Crystal record: Ba3Bi4O9 (R32)

This crystal was built from Ba3Y4O9 (R3) by replacing Y by Bi.

We optimised the atoms and lattice with plane-wave PBEsol in VASP, keeping the symmetry. We then ran G0W0@r2SCAN (VASP) and the hybrid DD-r2SCANH+SOC (our DFT code) on the result.

Computing times, on virtual CPUs of a shared AMD EPYC server
Method | k-points | One run
PBEsol (VASP) | 5×5×5 | not given
r2SCAN (our DFT code) | 5×5×5 | 66 s on 1 CPU
HSE06 (our DFT code) | 3×3×3 | 65 s on 2 CPUs
DD-r2SCANH+SOC (our DFT code) | 3×3×3 | 4.8 min on 8 CPUs
G0W0@r2SCAN (VASP) | 2×2×2 | not given
evGW@r2SCAN (VASP) | 2×2×2 | not given
One run is the wall time to compute the 16-atom cell from scratch, at fixed geometry with those k-points, plus any analysis of its bands, orbitals and charges, which differs between methods. One run of DD-r2SCANH+SOC (our DFT code) leaves out the run for its permittivity.

The G0W0@r2SCAN k-mesh misses a band edge, which was reached by a step of 0.30 eV along the PBEsol bands. DD-r2SCANH is a dielectric-dependent global hybrid on r2SCAN, whose share of exact exchange is 1/ε∞. By the cell's electronic permittivity in r2SCAN, 1/ε∞ is 18.5%.

{"space_group": "R32 (No. 155, hexagonal axes)", "abc_angstrom": [6.293, 6.293, 26.68], "angles": [90, 90, 120], "sites": [["O", "18f", 0.0322, 0.6124, 0.0694], ["O", "9e", 0, 0.433, 0.5], ["Bi", "6c", 0, 0, 0.2186], ["Bi", "6c", 0, 0, 0.3595], ["Ba", "6c", 0, 0, 0.0904], ["Ba", "3b", 0, 0, 0.5]]}

Band gap (eV): PBEsol gives 1.60, G0W0@r2SCAN gives 2.24, DD-r2SCANH+SOC gives 1.94
Formation energy (eV/atom): PBEsol gives −1.862
Volume per atom (Å³): PBEsol gives 19.07
Harmonic-mean hole mass (m_e): PBEsol gives 0.47

In PBEsol the gap is direct; the valence edge is mainly O p and Bi s. evGW@r2SCAN tends to overestimate gaps. The self-consistent evGW@r2SCAN in the program VASP gives a band gap of 2.34 eV. GAM in the program VASP disagrees on the harmonic-mean hole mass, giving 0.91 m_e. The machine-learned potential MACE-MPA-0 disagrees on the volume per atom, giving 21.36 Å³.

At 0 K, r2SCAN in our DFT code finds a vibration that is very soft or unstable.